TaNbO (P4mm)

TaNbO was derived from Ta2S (P4/nmm) by making a 1 + 1 superlattice of Ta and Nb (100) planes, then replacing S by O.

Our DFT code relaxed the cell in r2SCAN+D3(BJ), with our DFT code's soft PAW datasets, plane waves to 500 eV, Gaussian smearing of 0.1 eV. That geometry also served for the hybrid N12-SX (VASP). A copy was also relaxed with the hybrid HSE06+D3(BJ) (our DFT code) and rVV10 (our DFT code).

Computing times, on virtual CPUs of a shared AMD EPYC server
Method | k-points | One run
r2SCAN+D3(BJ) (our DFT code) | 12×12×4 | 47 s on 1 CPU
r2SCAN+D3(BJ) (GPAW) | 12×12×4 | not given
rVV10 (our DFT code) | 12×12×4 | 33 s on 1 CPU
MS2 (GPAW) | 12×12×4 | not given
N12-SX (VASP) | 10×10×4 | not given
HSE06+D3(BJ) (our DFT code) | 10×10×3 | 73 s on 2 CPUs
One run is the wall time to compute the 6-atom cell from scratch, at fixed geometry with those k-points, plus any analysis of its bands, orbitals and charges, which differs between methods. N12-SX (VASP) takes its exact exchange from every second k-point along each axis.

HSE06+D3(BJ) (our DFT code): In tests on layered crystals, this functional made a layer's own lattice about 1% too small, and put the layers about 3% too close. HSE06+D3(BJ) tends to make a metal's bands too wide and its moments too large, so a GGA is often nearer to measurement. N12-SX tends to make a metal's bands too wide and its moments too large, so a GGA is often nearer to measurement. N12-SX is a screened hybrid of the Minnesota family, on a nonseparable gradient form that was fitted to molecules and solids. The density of states is a broadened average over interpolated bands, and can be 20% or more from the value at the Fermi level itself.

data_TaNbO
_symmetry_space_group_name_H-M 'P4mm'
_symmetry_Int_Tables_number 99
_cell_length_a 3.145
_cell_length_b 3.145
_cell_length_c 8.035
_cell_angle_alpha 90
_cell_angle_beta 90
_cell_angle_gamma 90
loop_
_atom_site_label
_atom_site_fract_x
_atom_site_fract_y
_atom_site_fract_z
O1 0 0 0.3878
O2 0.5 0.5 0.6136
Nb1 0 0 0.1038
Ta1 0.5 0.5 0.8966
Nb2 0 0 0.6719
Ta2 0.5 0.5 0.3263

Property | r2SCAN+D3(BJ) | HSE06+D3(BJ) | rVV10 | N12-SX
Formation energy (eV/atom) | −1.224 | −1.157 | −1.154 | n/a
Volume per atom (Å³) | 13.25 | 12.79 | 13.91 | n/a
Bulk modulus (GPa) | n/a | 272 | 218 | n/a
Density of states at E_F (states/eV per atom) | 0.54 | 0.40 | 0.61 | 0.40
Shear modulus (GPa) | n/a | n/a | 65 | n/a
Highest phonon at Γ (cm⁻¹) | n/a | 505 | 406 | n/a

It has no band gap in r2SCAN+D3(BJ), and the states at the Fermi level are mainly Nb d and Ta d. It has none in N12-SX or HSE06+D3(BJ) either.

At 0 K, rVV10 finds no imaginary vibration at the zone centre.